Relaxed structures: ScHO2

One point defect at a time was put into ScHO2: H vacancy; Sc vacancy. The perfect cell has 32 atoms. Its lattice was held, and the atoms relaxed.

A neutral H vacancy in ScHO2 (Pnma), 32-atom cell, spin-polarized, relaxed in PBE (Quantum ESPRESSO):
31
Lattice="0 3.2331 4.8067 0 -3.2331 4.8067 10.3582 0 0" pbc="T T T"
O 8.365 -0.824 1.568
O 5.828 0.808 1.588
H 0.973 0.808 1.839
Sc 3.684 0.808 2.011
Sc 6.67 -0.799 2.756
H 9.375 -0.825 2.976
O 2.011 0.808 3.249
O 4.544 -0.807 3.285
O 7.206 -2.425 3.946
O 9.726 -0.814 3.92
O 9.726 2.431 3.92
O 7.187 0.808 3.959
H 4.216 -0.798 4.238
H 4.216 2.414 4.238
Sc 1.493 -0.809 4.431
Sc 1.493 2.425 4.431
Sc 8.83 -2.425 5.207
Sc 8.866 0.808 5.168
H 6.157 0.808 5.367
O 3.175 -0.804 5.645
O 3.175 2.42 5.645
O 0.623 -2.425 5.702
O 0.633 0.808 5.698
O 5.807 0.808 6.311
O 8.365 -0.793 6.374
H 0.976 0.808 6.644
Sc 3.679 0.808 6.835
Sc 6.67 -0.817 7.563
H 9.375 -0.792 7.782
O 4.544 -0.81 8.092
O 2.007 0.808 8.057

A neutral Sc vacancy in ScHO2 (Pnma), 32-atom cell, spin-polarized, relaxed in PBE (Quantum ESPRESSO):
31
Lattice="0 3.2331 4.8067 0 -3.2331 4.8067 10.3582 0 0" pbc="T T T"
O 6.147 0.814 1.333
O 8.42 -0.826 1.629
H 1.112 0.814 1.885
Sc 6.65 -0.78 2.754
H 9.343 -0.836 3.016
O 4.687 -0.899 3.325
O 1.664 0.814 3.256
O 7.299 -2.419 3.926
O 7.189 0.814 3.935
O 9.692 -0.816 3.967
O 9.692 2.443 3.967
H 4.186 -0.552 4.136
H 4.186 2.18 4.136
Sc 1.418 -0.822 4.501
Sc 1.418 2.449 4.501
Sc 8.838 0.814 5.208
Sc 8.852 -2.419 5.303
O 3.189 -0.35 5.392
H 6.155 0.814 5.356
O 3.189 1.978 5.392
H 5.398 -2.419 5.502
O 0.655 -2.419 5.759
O 0.558 0.814 5.777
O 5.886 0.814 6.323
O 8.42 -0.78 6.436
H 0.94 0.814 6.703
Sc 3.763 0.814 7.022
Sc 6.65 -0.826 7.561
H 9.343 -0.769 7.822
O 4.687 -0.707 8.132
O 2.026 0.814 8.156
